Relaxed structures: ZrTaAg

Films of ZrTaAg with (100) faces were cut to different thicknesses. Each has the bulk's composition, and bare surfaces. The in-plane lattice was held at the bulk's, and all atoms relaxed.

ZrTaAg (P4/nmm), relaxed in PBEsol (VASP):
{"group": "P4/nmm", "origin": 2, "cell": {"a": 3.392, "c": 9.73}, "sites": [["Ag", "2c", 0.25, 0.25, 0.0758], ["Ta", "2c", 0.25, 0.25, 0.4236], ["Zr", "2c", 0.25, 0.25, 0.7548]]}

The (100) surface of ZrTaAg (P4/nmm), 5.1 Å film, relaxed in r2SCAN (VASP):
9
Lattice="3.4247 0 0 0 9.8337 0 0 0 16.3909" pbc="T T F"
Ag 0 0.77 6.443
Zr 0 7.355 6.576
Ta 0 4.172 6.774
Zr 1.712 2.367 8.195
Ta 1.712 5.741 8.195
Ag 1.712 9.133 8.195
Ta 0 4.172 9.617
Zr 0 7.355 9.815
Ag 0 0.77 9.948

The (100) surface of ZrTaAg (P4/nmm), 5.1 Å film, relaxed in PBEsol (VASP):
9
Lattice="3.3921 0 0 0 9.7298 0 0 0 16.3909" pbc="T T F"
Ag 0 0.767 6.466
Zr 0 7.283 6.583
Ta 0 4.121 6.775
Zr 1.696 2.337 8.195
Ta 1.696 5.686 8.195
Ag 1.696 9.029 8.195
Ta 0 4.121 9.616
Zr 0 7.283 9.807
Ag 0 0.767 9.925

The (100) surface of ZrTaAg (P4/nmm), 6.8 Å film, relaxed in r2SCAN (VASP):
12
Lattice="3.4247 0 0 0 9.8337 0 0 0 18.0863" pbc="T T F"
Ag 0 0.703 6.385
Zr 0 7.239 6.587
Ta 0 4.182 6.673
Zr 1.712 2.35 8.099
Ag 1.712 9.083 8.097
Ta 1.712 5.678 8.248
Ta 0 4.155 9.838
Ag 0 0.751 9.99
Zr 0 7.483 9.988
Ta 1.712 5.651 11.413
Zr 1.712 2.595 11.5
Ag 1.712 9.13 11.701

The (100) surface of ZrTaAg (P4/nmm), 6.8 Å film, relaxed in PBEsol (VASP):
12
Lattice="3.3921 0 0 0 9.7298 0 0 0 18.0863" pbc="T T F"
Ag 0 0.676 6.419
Zr 0 7.167 6.595
Ta 0 4.148 6.686
Zr 1.696 2.322 8.1
Ag 1.696 8.978 8.125
Ta 1.696 5.63 8.26
Ta 0 4.1 9.826
Ag 0 0.752 9.961
Zr 0 7.408 9.986
Ta 1.696 5.582 11.4
Zr 1.696 2.563 11.491
Ag 1.696 9.054 11.667

The (100) surface of ZrTaAg (P4/nmm), 8.5 Å film, relaxed in r2SCAN (VASP):
15
Lattice="3.4247 0 0 0 9.8337 0 0 0 19.7818" pbc="T T F"
Ag 0 0.845 6.377
Zr 0 7.231 6.559
Ta 0 4.2 6.766
Ag 1.712 9.117 8.012
Zr 1.712 2.398 8.158
Ta 1.712 5.691 8.226
Ag 0 0.711 9.891
Ta 0 4.11 9.891
Zr 0 7.551 9.891
Zr 1.712 2.398 11.623
Ta 1.712 5.691 11.555
Ag 1.712 9.117 11.77
Ta 0 4.2 13.016
Zr 0 7.231 13.223
Ag 0 0.845 13.405

The (100) surface of ZrTaAg (P4/nmm), 8.5 Å film, relaxed in PBEsol (VASP):
15
Lattice="3.3921 0 0 0 9.7298 0 0 0 19.7818" pbc="T T F"
Ag 0 0.821 6.415
Zr 0 7.171 6.581
Ta 0 4.156 6.785
Ag 1.696 9.019 8.044
Zr 1.696 2.362 8.168
Ta 1.696 5.638 8.241
Ag 0 0.71 9.891
Ta 0 4.067 9.891
Zr 0 7.474 9.891
Ta 1.696 5.638 11.541
Zr 1.696 2.362 11.614
Ag 1.696 9.019 11.737
Ta 0 4.156 12.997
Zr 0 7.171 13.201
Ag 0 0.821 13.366
